Relaxed structures: CuPd

Biaxial strain was applied to CuPd in the (001) plane. Positive strain is tensile. The atoms and the rest of the lattice relaxed, so that the only stress is the imposed one.

CuPd (Pm-3m), -2% biaxial strain in the (001) plane, relaxed in PBEsol (VASP):
{"group": "P4/mmm", "cell": {"a": 2.904, "c": 3.071}, "sites": [["Cu", "1a", 0, 0, 0], ["Pd", "1d", 0.5, 0.5, 0.5]]}

CuPd (Pm-3m), -1% biaxial strain in the (001) plane, relaxed in PBEsol (VASP):
{"group": "P4/mmm", "cell": {"a": 2.933, "c": 3.014}, "sites": [["Cu", "1a", 0, 0, 0], ["Pd", "1d", 0.5, 0.5, 0.5]]}

CuPd (Pm-3m), +1% biaxial strain in the (001) plane, relaxed in PBEsol (VASP):
{"group": "P4/mmm", "cell": {"a": 2.993, "c": 2.916}, "sites": [["Cu", "1a", 0, 0, 0], ["Pd", "1d", 0.5, 0.5, 0.5]]}

CuPd (Pm-3m), +2% biaxial strain in the (001) plane, relaxed in PBEsol (VASP):
{"group": "P4/mmm", "cell": {"a": 3.022, "c": 2.87}, "sites": [["Cu", "1a", 0, 0, 0], ["Pd", "1d", 0.5, 0.5, 0.5]]}

CuPd (Pm-3m), +2% biaxial strain in the (001) plane, other dimensions held, relaxed in PBEsol (VASP):
{"group": "P4/mmm", "cell": {"a": 3.022, "c": 2.963}, "sites": [["Cu", "1a", 0, 0, 0], ["Pd", "1d", 0.5, 0.5, 0.5]]}
